Computed properties of Hf5Co4Ge (P4/mmm)

Hf5Co4Ge was modelled from Hf5Fe4Ga (P4/mmm) by replacing Ga by Ge, then replacing Fe by Co.

PBEsol: plane-wave DFT (our DFT code), gave the structure
HSE06: hybrid DFT (our DFT code), at the PBEsol geometry
PET-OMat-S: machine-learned potential, relaxed for itself
r2SCAN: meta-GGA DFT (GPAW), at the PBEsol geometry

Computing times, on virtual CPUs of a shared AMD EPYC server
Method | k-points | One run
PBEsol (our DFT code) | 11×11×2 | 1.8 min on 1 CPU
r2SCAN (GPAW) | 11×11×2 | not given
HSE06 (our DFT code) | 10×10×2 | 50 s on 16 CPUs
HISS (our DFT code) | 10×10×2 | 56 s on 16 CPUs
PET-OMat-S | n/a | under 1 s on 1 CPU
PBEsol+DMFT (w2dynamics) | 12×12×2 | not given
One run is the wall time to compute the 10-atom cell from scratch, at fixed geometry with those k-points, plus any analysis of its bands, orbitals and charges, which differs between methods. DMFT's k-points and times are for primitive cells, which can have fewer atoms, and one run covers its bands and all the iterations of its loop.

HSE06 tends to make a metal's bands too wide and its moments too large, so a GGA is often nearer to measurement. The density of states is a broadened average over interpolated bands, and can be 20% or more from the value at the Fermi level itself. The spins were started parallel, and another order may lie lower.

The crystal is tetragonal (P4/mmm). Its primitive cell in extended XYZ format, in Å:
10
Lattice="3.0723 0 0 0 3.0723 0 0 0 16.5866" pbc="T T T"
Co 1.536 1.536 1.555
Co 1.536 1.536 15.032
Co 1.536 1.536 4.634
Co 1.536 1.536 11.952
Ge 1.536 1.536 8.293
Hf 0 0 0
Hf 0 0 3.147
Hf 0 0 13.44
Hf 0 0 6.335
Hf 0 0 10.251

Property | Method and value
Formation energy (eV/atom) | PBEsol gives −0.380, PET-OMat-S gives −0.378
Spin moment per atom (μB) | PBEsol gives 0.15, HSE06 gives 0.47, r2SCAN gives 0.39
Volume per atom (Å³) | PBEsol gives 15.66, PET-OMat-S gives 16.27
Density of states at E_F (states/eV per atom) | PBEsol gives 0.90, HSE06 gives 0.29, r2SCAN gives 0.49
Highest phonon at Γ (cm⁻¹) | PBEsol gives 192, PET-OMat-S gives 183

It has no band gap in PBEsol, and the states at the Fermi level are mainly Co d and Hf d. It has none in HSE06 or HISS either. With 14×14×3 k-points in place of 11×11×2, PBEsol gives a spin moment per atom of 0.18 μB. Dynamical mean-field theory (PBEsol+DMFT in w2dynamics; U = 7.3 eV and J = 0.88 eV on Co d) describes the paramagnet at 600 K. Such results depend on U and J. The paramagnet is a Fermi liquid. It has a mass enhancement of 1.5 and no large unscreened d moment.

At 0 K, PBEsol finds no imaginary vibration at the zone centre, though PET-OMat-S finds it unstable against strain.